Orthorhombic Zr2S2TeSe from first principles

Zr2S2TeSe was built from SnSSe (Pmn21) by rearranging the S and Se atoms into a pattern of space group Pmc21, then replacing 50% of the Se by Te in an ordered pattern, then replacing Sn by Zr.

How was it computed?
The geometry is from r2SCAN+D3(BJ) (VASP, 500 eV cutoff) under symmetry constraints. Single-point runs followed with the hybrid HSE06+D3(BJ) (VASP). Values from rev-vdW-DF2 (VASP) follow a separate relaxation.

Computing times, on virtual CPUs of a shared Intel Xeon server
Method | k-points | One run
r2SCAN+D3(BJ) (VASP) | 8×5×3 | 3.2 min on 6 CPUs
rev-vdW-DF2 (VASP) | 8×5×3 | 79 s on 12 CPUs
SCAN+rVV10 (VASP) | 8×5×3 | 4.4 min on 4 CPUs
HSE06+D3(BJ) (VASP) | 5×3×2 | 18 min on 16 CPUs
One run is the wall time to compute the 12-atom cell from scratch, at fixed geometry with those k-points, plus any analysis of its bands, orbitals and charges, which differs between methods.

Spin-orbit coupling is left out of the properties listed below, though the crystal holds Te. The formation energy's elemental references include the S8 molecule.

Where are the atoms?
The crystal is orthorhombic (Pmc21). Its primitive cell in POSCAR format:
Zr2S2TeSe
1.0
3.7772 0 0
0 6.5203 0
0 0 12.7444
S Te Se Zr
4 2 2 4
Direct
0 0.1231 0.5983
0 0.7213 0.8837
0 0.3852 0.0983
0 0.7871 0.3837
0.5 0.887 0.1371
0.5 0.6214 0.6371
0.5 0.2914 0.3635
0.5 0.2169 0.8635
0 0.0562 0.9863
0.5 0.9595 0.4905
0 0.4521 0.4863
0.5 0.5488 0.9905

What does the calculation predict?
Property | Method and value
Band gap (eV) | r2SCAN+D3(BJ) gives 0.00, HSE06+D3(BJ) gives 0.29, rev-vdW-DF2 gives 0.00
Formation energy (eV/atom) | r2SCAN+D3(BJ) gives −1.574, rev-vdW-DF2 gives −1.402
Volume per atom (Å³) | r2SCAN+D3(BJ) gives 26.16, rev-vdW-DF2 gives 25.69

It has no band gap in r2SCAN+D3(BJ).